Relaxed structures: TaSnSe2

One point defect at a time was put into TaSnSe2: Ta vacancy; B interstitial. The perfect cell has 32 atoms. Its lattice was held, and the atoms relaxed.

A neutral Ta vacancy in TaSnSe2 (P63/mmc), 32-atom cell, relaxed in r2SCAN:
{"group": "P-6m2", "cell": {"a": 6.872, "c": 18.471}, "sites": [["Se", "2h", "1/3", "2/3", 0.0852], ["Se", "2h", "1/3", "2/3", 0.4119], ["Se", "6n", 0.3281, 0.1641, 0.0893], ["Se", "6n", 0.3352, 0.1676, 0.4091], ["Sn", "2h", "1/3", "2/3", 0.2511], ["Sn", "6n", 0.3474, 0.1737, 0.2446], ["Ta", "1f", "2/3", "1/3", 0.5], ["Ta", "3j", 0.5115, 0.0229, 0], ["Ta", "3k", 0.1621, 0.3242, 0.5]]}

A neutral Ta vacancy in TaSnSe2 (P63/mmc), 32-atom cell, relaxed in PBEsol:
{"group": "P-6m2", "cell": {"a": 6.78, "c": 18.368}, "sites": [["Se", "2h", "1/3", "2/3", 0.087], ["Se", "2h", "1/3", "2/3", 0.4107], ["Se", "6n", 0.3253, 0.1627, 0.0897], ["Se", "6n", 0.3346, 0.1673, 0.4081], ["Sn", "2h", "1/3", "2/3", 0.2515], ["Sn", "6n", 0.3406, 0.1703, 0.2458], ["Ta", "1f", "2/3", "1/3", 0.5], ["Ta", "3j", 0.5084, 0.0169, 0], ["Ta", "3k", 0.1631, 0.3261, 0.5]]}
